Relaxed structures: ZrTeHI

In ZrTeHI, every H atom was replaced by F, Cl or Br. Each began in the structure of ZrTeHI, and the atoms and the lattice relaxed within its symmetry.

ZrTeHI (R3m), relaxed in rVV10 (our DFT code):
{"group": "R3m", "cell": {"a": 3.807, "c": 22.479}, "sites": [["H", "3a", 0, 0, 0.3353], ["I", "3a", 0, 0, 0.7604], ["Te", "3a", 0, 0, 0.579], ["Zr", "3a", 0, 0, 0.9997]]}

ZrTeHI (R3m), relaxed in LDA (GPAW):
{"group": "R3m", "cell": {"a": 3.691, "c": 21.699}, "sites": [["H", "3a", 0, 0, 0.3346], ["I", "3a", 0, 0, 0.7608], ["Te", "3a", 0, 0, 0.5786], ["Zr", "3a", 0, 0, 0.0004]]}

ZrTeHI (R3m), relaxed in r2SCAN+rVV10+SOC (our DFT code):
{"group": "R3m", "cell": {"a": 3.769, "c": 22.449}, "sites": [["H", "3a", 0, 0, 0.3353], ["I", "3a", 0, 0, 0.7591], ["Te", "3a", 0, 0, 0.5803], ["Zr", "3a", 0, 0, 0.9997]]}

ZrTeHI (R3m), relaxed in HSE06+D3(BJ) (our DFT code):
{"group": "R3m", "cell": {"a": 3.696, "c": 21.433}, "sites": [["H", "3a", 0, 0, 0.6648], ["I", "3a", 0, 0, 0.2379], ["Te", "3a", 0, 0, 0.423], ["Zr", "3a", 0, 0, 0]]}

ZrTeHI (R3m), relaxed in rev-vdW-DF2 (CP2K):
{"group": "R3m", "cell": {"a": 3.791, "c": 22.617}, "sites": [["H", "3a", 0, 0, 0.3357], ["I", "3a", 0, 0, 0.7592], ["Te", "3a", 0, 0, 0.5801], ["Zr", "3a", 0, 0, 0.9994]]}

ZrTeFI (R3m), relaxed in rVV10 (our DFT code):
{"group": "R3m", "cell": {"a": 3.986, "c": 22.435}, "sites": [["F", "3a", 0, 0, 0.3367], ["I", "3a", 0, 0, 0.762], ["Te", "3a", 0, 0, 0.5781], ["Zr", "3a", 0, 0, 0.9976]]}

ZrTeFI (R3m), relaxed in LDA (GPAW):
{"group": "R3m", "cell": {"a": 3.853, "c": 21.689}, "sites": [["F", "3a", 0, 0, 0.3365], ["I", "3a", 0, 0, 0.7629], ["Te", "3a", 0, 0, 0.5769], ["Zr", "3a", 0, 0, 0.9982]]}

ZrTeFI (R3m), relaxed in r2SCAN+rVV10+SOC (our DFT code):
{"group": "R3m", "cell": {"a": 3.938, "c": 22.504}, "sites": [["F", "3a", 0, 0, 0.6633], ["I", "3a", 0, 0, 0.2395], ["Te", "3a", 0, 0, 0.4205], ["Zr", "3a", 0, 0, 0.0024]]}

ZrTeFI (R3m), relaxed in HSE06+D3(BJ) (our DFT code):
{"group": "R3m", "cell": {"a": 3.888, "c": 21.612}, "sites": [["F", "3a", 0, 0, 0.3369], ["I", "3a", 0, 0, 0.7632], ["Te", "3a", 0, 0, 0.5766], ["Zr", "3a", 0, 0, 0.9977]]}

ZrTeClI (R3m), unstable to distortion according to a learned potential, relaxed in rVV10 (our DFT code):
{"group": "R3m", "cell": {"a": 4.454, "c": 21.599}, "sites": [["Cl", "3a", 0, 0, 0.6647], ["I", "3a", 0, 0, 0.2342], ["Te", "3a", 0, 0, 0.4226], ["Zr", "3a", 0, 0, 0.0041]]}

ZrTeClI (R3m), unstable to distortion according to a learned potential, relaxed in LDA (GPAW):
{"group": "R3m", "cell": {"a": 4.322, "c": 20.788}, "sites": [["Cl", "3a", 0, 0, 0.3325], ["I", "3a", 0, 0, 0.7656], ["Te", "3a", 0, 0, 0.5781], ["Zr", "3a", 0, 0, 0.9981]]}

ZrTeClI (R3m), unstable to distortion according to a learned potential, relaxed in r2SCAN+rVV10+SOC (our DFT code):
{"group": "R3m", "cell": {"a": 4.401, "c": 21.851}, "sites": [["Cl", "3a", 0, 0, 0.3352], ["I", "3a", 0, 0, 0.7635], ["Te", "3a", 0, 0, 0.5799], ["Zr", "3a", 0, 0, 0.9957]]}

ZrTeClI (R3m), unstable to distortion according to a learned potential, relaxed in HSE06+D3(BJ) (our DFT code):
{"group": "R3m", "cell": {"a": 4.35, "c": 20.777}, "sites": [["Cl", "3a", 0, 0, 0.3344], ["I", "3a", 0, 0, 0.7658], ["Te", "3a", 0, 0, 0.5773], ["Zr", "3a", 0, 0, 0.9968]]}

ZrTeBrI (R3m), unstable to distortion according to a learned potential, relaxed in rVV10 (our DFT code):
{"group": "R3m", "cell": {"a": 4.665, "c": 21.191}, "sites": [["Br", "3a", 0, 0, 0.3351], ["I", "3a", 0, 0, 0.7677], ["Te", "3a", 0, 0, 0.5776], ["Zr", "3a", 0, 0, 0.994]]}

ZrTeBrI (R3m), unstable to distortion according to a learned potential, relaxed in LDA (GPAW):
{"group": "R3m", "cell": {"a": 4.537, "c": 20.345}, "sites": [["Br", "3a", 0, 0, 0.67], ["I", "3a", 0, 0, 0.2332], ["Te", "3a", 0, 0, 0.4206], ["Zr", "3a", 0, 0, 0.0019]]}

ZrTeBrI (R3m), unstable to distortion according to a learned potential, relaxed in r2SCAN+rVV10+SOC (our DFT code):
{"group": "R3m", "cell": {"a": 4.601, "c": 21.538}, "sites": [["Br", "3a", 0, 0, 0.335], ["I", "3a", 0, 0, 0.7651], ["Te", "3a", 0, 0, 0.5804], ["Zr", "3a", 0, 0, 0.9939]]}

ZrTeBrI (R3m), unstable to distortion according to a learned potential, relaxed in HSE06+D3(BJ) (our DFT code):
{"group": "R3m", "cell": {"a": 4.55, "c": 20.31}, "sites": [["Br", "3a", 0, 0, 0.3327], ["I", "3a", 0, 0, 0.7674], ["Te", "3a", 0, 0, 0.5779], ["Zr", "3a", 0, 0, 0.9963]]}

ZrTeBrI (R3m), unstable to distortion according to a learned potential, relaxed in rev-vdW-DF2 (CP2K):
{"group": "R3m", "cell": {"a": 4.633, "c": 21.483}, "sites": [["Br", "3a", 0, 0, 0.6649], ["I", "3a", 0, 0, 0.2338], ["Te", "3a", 0, 0, 0.4207], ["Zr", "3a", 0, 0, 0.0062]]}

ZrTeFI (R3m), held on the lattice of ZrTeHI, relaxed in r2SCAN+D3(BJ) (our DFT code):
{"group": "R3m", "cell": {"a": 3.765, "c": 22.42}, "sites": [["F", "3a", 0, 0, 0.6628], ["I", "3a", 0, 0, 0.2367], ["Te", "3a", 0, 0, 0.4237], ["Zr", "3a", 0, 0, 0.0023]]}

ZrTeFI (R3m), held on the lattice of ZrTeHI, relaxed in rVV10 (our DFT code):
{"group": "R3m", "cell": {"a": 3.807, "c": 22.478}, "sites": [["F", "3a", 0, 0, 0.3372], ["I", "3a", 0, 0, 0.7645], ["Te", "3a", 0, 0, 0.5751], ["Zr", "3a", 0, 0, 0.9976]]}

ZrTeFI (R3m), held on the lattice of ZrTeHI, relaxed in LDA (GPAW):
{"group": "R3m", "cell": {"a": 3.691, "c": 21.701}, "sites": [["F", "3a", 0, 0, 0.337], ["I", "3a", 0, 0, 0.7653], ["Te", "3a", 0, 0, 0.5738], ["Zr", "3a", 0, 0, 0.9983]]}

ZrTeFI (R3m), held on the lattice of ZrTeHI, relaxed in r2SCAN+rVV10+SOC (our DFT code):
{"group": "R3m", "cell": {"a": 3.769, "c": 22.446}, "sites": [["F", "3a", 0, 0, 0.6628], ["I", "3a", 0, 0, 0.2367], ["Te", "3a", 0, 0, 0.4237], ["Zr", "3a", 0, 0, 0.0023]]}

ZrTeFI (R3m), held on the lattice of ZrTeHI, relaxed in HSE06+D3(BJ) (our DFT code):
{"group": "R3m", "cell": {"a": 3.696, "c": 21.437}, "sites": [["F", "3a", 0, 0, 0.3374], ["I", "3a", 0, 0, 0.7665], ["Te", "3a", 0, 0, 0.5727], ["Zr", "3a", 0, 0, 0.9978]]}
